Relaxed structures: In3Bi3Se7S

Biaxial strain was applied to In3Bi3Se7S in the (11-20) plane. Positive strain is tensile. The atoms and the rest of the lattice relaxed, so that the only stress is the imposed one.

In3Bi3Se7S (R3m), +0.75% biaxial strain in the (11-20) plane, relaxed in r2SCAN (VASP):
{"group": "Cm", "cell": {"a": 14.576, "b": 8.369, "c": 8.441, "beta": 124.64}, "sites": [["Bi", "2a", 0.4966, 0.5, 0.4951], ["Bi", "4b", 0.2508, 0.2538, 0.0035], ["In", "2a", 0.1319, 0.5, 0.3731], ["In", "2a", 0.3755, 0, 0.6205], ["In", "2a", 0.498, 0.5, 0.0016], ["S", "2a", 0.2582, 0.5, 0.2452], ["Se", "2a", 0.235, 0, 0.2347], ["Se", "2a", 0.2442, 0, 0.752], ["Se", "2a", 0.2626, 0.5, 0.7672], ["Se", "4b", 0.002, 0.2363, 0.765], ["Se", "4b", 0.4962, 0.2626, 0.2369]]}

In3Bi3Se7S (R3m), +0.75% biaxial strain in the (11-20) plane, relaxed in PBEsol (VASP):
{"group": "Cm", "cell": {"a": 14.481, "b": 8.308, "c": 8.386, "beta": 124.66}, "sites": [["Bi", "2a", 0.4967, 0.5, 0.4957], ["Bi", "4b", 0.2504, 0.2535, 0.0033], ["In", "2a", 0.1321, 0.5, 0.3729], ["In", "2a", 0.3753, 0, 0.6205], ["In", "2a", 0.4978, 0.5, 0.002], ["S", "2a", 0.2582, 0.5, 0.2454], ["Se", "2a", 0.2343, 0, 0.2331], ["Se", "2a", 0.2437, 0, 0.7524], ["Se", "2a", 0.263, 0.5, 0.7664], ["Se", "4b", 0.0025, 0.2352, 0.7659], ["Se", "4b", 0.4966, 0.2625, 0.2366]]}

In3Bi3Se7S (R3m), +1.5% biaxial strain in the (11-20) plane, relaxed in r2SCAN (VASP):
{"group": "Cm", "cell": {"a": 14.684, "b": 8.29, "c": 8.504, "beta": 124.64}, "sites": [["Bi", "2a", 0.4964, 0.5, 0.4943], ["Bi", "4b", 0.2511, 0.2539, 0.0037], ["In", "2a", 0.134, 0.5, 0.375], ["In", "2a", 0.3735, 0, 0.6191], ["In", "2a", 0.4979, 0.5, 0.0015], ["S", "2a", 0.2598, 0.5, 0.2466], ["Se", "2a", 0.2339, 0, 0.235], ["Se", "2a", 0.243, 0, 0.7496], ["Se", "2a", 0.264, 0.5, 0.7685], ["Se", "4b", 0.0028, 0.2372, 0.7663], ["Se", "4b", 0.4948, 0.2618, 0.2351]]}

In3Bi3Se7S (R3m), +1.5% biaxial strain in the (11-20) plane, relaxed in PBEsol (VASP):
{"group": "Cm", "cell": {"a": 14.589, "b": 8.224, "c": 8.448, "beta": 124.66}, "sites": [["Bi", "2a", 0.4966, 0.5, 0.4952], ["Bi", "4b", 0.2505, 0.2534, 0.0034], ["In", "2a", 0.1343, 0.5, 0.3751], ["In", "2a", 0.3733, 0, 0.6189], ["In", "2a", 0.4977, 0.5, 0.0018], ["S", "2a", 0.2596, 0.5, 0.2474], ["Se", "2a", 0.2331, 0, 0.2331], ["Se", "2a", 0.2423, 0, 0.75], ["Se", "2a", 0.2642, 0.5, 0.7672], ["Se", "4b", 0.0036, 0.2361, 0.7674], ["Se", "4b", 0.4954, 0.2614, 0.2349]]}

In3Bi3Se7S (R3m), +2.25% biaxial strain in the (11-20) plane, relaxed in r2SCAN (VASP):
{"group": "Cm", "cell": {"a": 14.793, "b": 8.214, "c": 8.567, "beta": 124.64}, "sites": [["Bi", "2a", 0.4961, 0.5, 0.4929], ["Bi", "4b", 0.2515, 0.254, 0.0041], ["In", "2a", 0.1363, 0.5, 0.377], ["In", "2a", 0.3718, 0, 0.6183], ["In", "2a", 0.4977, 0.5, 0.0014], ["S", "2a", 0.2618, 0.5, 0.2475], ["Se", "2a", 0.2329, 0, 0.2361], ["Se", "2a", 0.2419, 0, 0.7472], ["Se", "2a", 0.2653, 0.5, 0.7708], ["Se", "4b", 0.0033, 0.2378, 0.7672], ["Se", "4b", 0.4932, 0.261, 0.2331]]}

In3Bi3Se7S (R3m), +2.25% biaxial strain in the (11-20) plane, relaxed in PBEsol (VASP):
{"group": "Cm", "cell": {"a": 14.697, "b": 8.143, "c": 8.511, "beta": 124.66}, "sites": [["Bi", "2a", 0.4964, 0.5, 0.4947], ["Bi", "4b", 0.2507, 0.2534, 0.0037], ["In", "2a", 0.1362, 0.5, 0.377], ["In", "2a", 0.3714, 0, 0.6175], ["In", "2a", 0.4975, 0.5, 0.0014], ["S", "2a", 0.261, 0.5, 0.2493], ["Se", "2a", 0.2321, 0, 0.2332], ["Se", "2a", 0.241, 0, 0.7479], ["Se", "2a", 0.2654, 0.5, 0.7681], ["Se", "4b", 0.0046, 0.237, 0.7686], ["Se", "4b", 0.4941, 0.2605, 0.2331]]}

In3Bi3Se7S (R3m), +2.25% biaxial strain in the (11-20) plane, other dimensions held, relaxed in r2SCAN (VASP):
{"group": "Cm", "cell": {"a": 14.793, "b": 8.455, "c": 8.567, "beta": 124.64}, "sites": [["Bi", "2a", 0.4955, 0.5, 0.4918], ["Bi", "4b", 0.252, 0.2553, 0.0044], ["In", "2a", 0.1329, 0.5, 0.3731], ["In", "2a", 0.3741, 0, 0.6221], ["In", "2a", 0.4984, 0.5, 0.0014], ["S", "2a", 0.2613, 0.5, 0.2427], ["Se", "2a", 0.2347, 0, 0.2357], ["Se", "2a", 0.2435, 0, 0.7517], ["Se", "2a", 0.2651, 0.5, 0.7743], ["Se", "4b", 0.0015, 0.2361, 0.7651], ["Se", "4b", 0.4937, 0.2663, 0.2341]]}

In3Bi3Se7S (R3m), +2.25% biaxial strain in the (11-20) plane, other dimensions held, relaxed in PBEsol (VASP):
{"group": "Cm", "cell": {"a": 14.697, "b": 8.397, "c": 8.511, "beta": 124.66}, "sites": [["Bi", "2a", 0.4963, 0.5, 0.4943], ["Bi", "4b", 0.2509, 0.2542, 0.004], ["In", "2a", 0.1326, 0.5, 0.3729], ["In", "2a", 0.3742, 0, 0.6214], ["In", "2a", 0.498, 0.5, 0.0012], ["S", "2a", 0.2598, 0.5, 0.2444], ["Se", "2a", 0.2337, 0, 0.232], ["Se", "2a", 0.2425, 0, 0.7529], ["Se", "2a", 0.2647, 0.5, 0.7709], ["Se", "4b", 0.003, 0.2344, 0.7664], ["Se", "4b", 0.4952, 0.2652, 0.2345]]}
